Relaxed structures: Y2Si2O7

In Y2Si2O7, one Y atom in 8 was replaced by Zr or Ba. All runs used one cell of 44 atoms, in which the atoms and the lattice relaxed.

Zr substituting for Y in Y2Si2O7 (P21/m), 1 in 8, spin-polarized, relaxed in r2SCAN:
44
Lattice="2.672 0.0009 6.9351 -0.0021 8.0637 0.0018 -10.0459 0.0028 -0.0046" pbc="T T T"
O -3.71 4.708 0.228
O -8.718 7.363 0.231
O -3.689 7.375 0.221
O -8.633 4.696 0.271
Si -9.271 6.024 0.934
Si -4.285 6.046 0.913
O -0.791 6.023 1.287
O -5.851 6.052 1.294
Zr -6.924 4.124 1.744
Y -1.977 4.092 1.742
Y -1.935 7.998 1.738
Y -7.008 8.022 1.759
O -7.886 2.072 2.142
O -2.915 2.009 2.154
O -3.369 6.049 2.321
O -8.358 6.055 2.331
O -5.137 0.631 2.839
O -0.059 0.659 2.788
O -5.186 3.357 2.813
O -0.167 3.372 2.828
Si 0.754 2.056 2.937
Si -4.305 2.005 2.96
Si -8.099 6.042 3.974
Si -3.096 6.059 3.971
O -7.213 4.698 4.091
O -2.279 4.676 4.121
O -7.293 7.432 4.13
O -2.229 7.416 4.095
O -4.016 2.045 4.61
O 1.013 2.04 4.593
O 0.546 6.024 4.772
O -4.487 6.066 4.777
Y -5.436 0.067 5.192
Y -0.378 0.064 5.17
Y -5.402 3.971 5.197
Y -0.419 3.963 5.176
O -6.566 2.03 5.65
O -1.553 2.007 5.659
Si -3.114 2.006 6.031
Si 1.915 2.035 6.006
O -3.699 0.663 6.693
O 1.329 0.698 6.689
O 1.334 3.37 6.692
O -3.71 3.323 6.752

Zr substituting for Y in Y2Si2O7 (P21/m), 1 in 8, spin-polarized, relaxed in PBE:
44
Lattice="2.704 0.0014 6.9943 -0.0029 8.1072 0.0027 -10.1642 0.0038 -0.0054" pbc="T T T"
O -3.735 4.726 0.228
O -8.805 7.409 0.232
O -3.727 7.415 0.223
O -8.726 4.721 0.273
Si -9.368 6.061 0.942
Si -4.322 6.071 0.921
O -5.901 6.074 1.311
O -0.784 6.061 1.3
Zr -6.999 4.146 1.758
Y -1.981 4.115 1.754
Y -1.951 8.042 1.753
Y -7.069 8.064 1.768
O -2.958 2.026 2.177
O -7.989 2.073 2.163
O -8.433 6.092 2.345
O -3.382 6.078 2.335
O -0.084 0.666 2.815
O -5.269 3.375 2.832
O -5.206 0.636 2.867
O -0.174 3.394 2.853
Si -4.365 2.022 2.983
Si 0.754 2.065 2.96
Si -8.186 6.078 4.01
Si -3.123 6.09 4.006
O -7.289 4.724 4.125
O -2.248 7.458 4.128
O -2.283 4.705 4.155
O -7.36 7.473 4.162
O 0.999 2.047 4.638
O -4.089 2.073 4.655
O -4.531 6.095 4.81
O 0.562 6.061 4.809
Y -5.509 0.067 5.237
Y -0.402 0.066 5.219
Y -5.487 3.993 5.247
Y -0.43 3.986 5.222
O -6.662 2.037 5.695
O -1.59 2.023 5.704
Si -3.163 2.024 6.082
Si 1.925 2.041 6.057
O -3.753 0.666 6.746
O 1.328 0.695 6.748
O -3.767 3.347 6.818
O 1.341 3.389 6.75

Ba substituting for Y in Y2Si2O7 (P21/m), 1 in 8, spin-polarized, relaxed in r2SCAN:
44
Lattice="2.8354 -0.0846 7.2602 -0.0262 8.2463 -0.0869 -9.8414 0.034 -0.3258" pbc="T T T"
O -8.432 4.863 -0.16
O -3.199 7.508 -0.002
O -8.866 7.514 0.149
O -3.77 4.916 0.35
Si -9.073 5.996 0.744
Si -4.069 6.451 0.836
O -5.626 6.663 1.036
Ba -6.303 3.994 1.376
O -0.799 5.875 1.434
Y -1.431 8.107 1.382
Y -6.994 0.058 1.638
O -7.969 2.128 1.834
Y -2.081 4.037 1.822
O -2.617 1.683 1.99
O -8.16 6.066 2.119
O -3.269 6.604 2.32
O -5.293 1.16 2.429
Si -3.942 1.849 2.899
O -4.11 3.481 3.035
O 0.018 0.582 3.069
O -0.412 3.3 3.136
Si 0.645 2.084 3.16
Si -7.879 6.003 3.755
Si -3.066 6.442 3.942
O -6.815 4.838 3.971
O -7.339 7.543 4.012
O -2.26 5.043 4.165
O -3.692 1.229 4.42
O -1.871 7.42 4.368
O -4.454 6.495 4.73
O 1.134 2.161 4.758
O 0.573 5.812 4.895
Y -5.029 4.234 5.091
Y 0.102 8.113 5.218
O -6.219 2.333 5.444
Y -5.621 0.103 5.498
Y -0.638 3.923 5.497
O -1.292 1.604 5.746
Si -2.899 1.687 5.827
O -3.131 3.291 6.021
Si 2.051 2.238 6.138
O 1.872 0.733 6.752
O -3.762 0.775 6.836
O 1.28 3.368 6.966

Ba substituting for Y in Y2Si2O7 (P21/m), 1 in 8, spin-polarized, relaxed in PBE:
44
Lattice="2.8318 -0.0273 7.184 -0.0122 8.2037 -0.0269 -10.3228 0.0154 -0.1295" pbc="T T T"
O -8.969 4.836 0.085
O -9.023 7.513 0.204
O -3.571 7.513 0.188
O -3.854 4.824 0.298
Si -9.515 6.109 0.9
Si -4.288 6.271 0.945
O -5.846 6.439 1.272
O -0.782 6.072 1.387
Ba -6.827 3.97 1.585
Y -1.823 8.117 1.674
Y -7.227 8.177 1.698
Y -2.033 4.135 1.817
O -8.316 1.923 2.125
O -2.864 1.937 2.116
O -8.593 6.185 2.303
O -3.359 6.272 2.384
O -5.493 1.122 2.481
O -0.177 0.641 3.05
Si -4.244 2.007 2.979
O -0.246 3.38 2.995
Si 0.669 2.034 3.123
O -4.665 3.571 3.19
Si -8.31 6.125 3.959
Si -3.158 6.206 4.068
O -7.475 7.535 4.137
O -7.416 4.801 4.191
O -2.287 4.822 4.242
O -2.127 7.428 4.308
O -3.967 1.349 4.496
O 1.02 2.102 4.79
O -4.589 6.285 4.827
O 0.597 6.068 4.909
Y -5.611 4.18 5.265
Y -5.735 0.049 5.426
Y -0.268 0.005 5.358
Y -0.456 4.016 5.42
O -1.561 1.908 5.741
O -6.747 2.138 5.657
Si -3.175 1.848 5.902
Si 1.995 2.109 6.183
O -3.744 3.333 6.24
O 1.533 0.703 6.872
O -3.886 0.761 6.884
O 1.34 3.402 6.932
